Relaxed structures: HfZr2CN2

One point defect at a time was put into HfZr2CN2: C vacancy; N vacancy. The perfect cell has 30 atoms. Its lattice was held, and the atoms relaxed.

A neutral C vacancy in HfZr2CN2 (Immm), 30-atom cell, relaxed in PBE (VASP):
{"group": "C2/m", "cell": {"a": 10.817, "b": 9.811, "c": 7.989, "beta": 119.52}, "sites": [["C", "4i", 0.1004, 0.5, 0.4013], ["C", "4i", 0.199, 0, 0.8013], ["Hf", "2c", 0, 0, 0.5], ["Hf", "4i", 0.0989, 0.5, 0.8996], ["Hf", "4i", 0.2075, 0, 0.3093], ["N", "4g", 0, 0.337, 0], ["N", "8j", 0.1006, 0.1603, 0.3986], ["N", "8j", 0.2013, 0.3386, 0.8019], ["Zr", "4h", 0, 0.3323, 0.5], ["Zr", "8j", 0.1026, 0.1716, 0.8949], ["Zr", "8j", 0.2018, 0.3348, 0.3002]]}

A neutral N vacancy in HfZr2CN2 (Immm), 30-atom cell, relaxed in PBE (VASP):
29
Lattice="-4.8928 -2.3055 -4.9056 -4.8928 -2.3055 4.9056 -6.5237 4.6109 0" pbc="T T T"
Zr -6.525 -2.297 -3.292
N -9.784 0.003 -3.32
N -6.525 -0.003 -3.32
Zr -9.784 2.297 -3.292
N -8.143 -2.322 -1.581
N -4.893 -2.305 -1.585
Zr -11.419 -0.008 -1.602
Zr -8.155 0 -1.59
Zr -4.891 0.008 -1.602
N -8.166 2.322 -1.581
Hf -6.576 -2.298 -0.056
Hf -9.733 2.298 -0.056
Hf -9.774 -2.303 -0.004
C -13.05 0.013 0.004
C -9.792 0.001 0.009
C -6.517 -0.001 0.009
C -3.259 -0.013 0.004
Hf -6.535 2.303 -0.004
N -8.163 -2.314 1.589
Zr -11.416 -0.081 1.626
Zr -8.155 0 1.608
Zr -4.893 0.081 1.626
N -8.146 2.314 1.589
Zr -6.573 -2.288 3.32
N -9.783 -0.003 3.317
N -6.527 0.003 3.317
Zr -9.736 2.288 3.32
C -4.893 -2.305 4.891
Hf -8.155 0 4.886
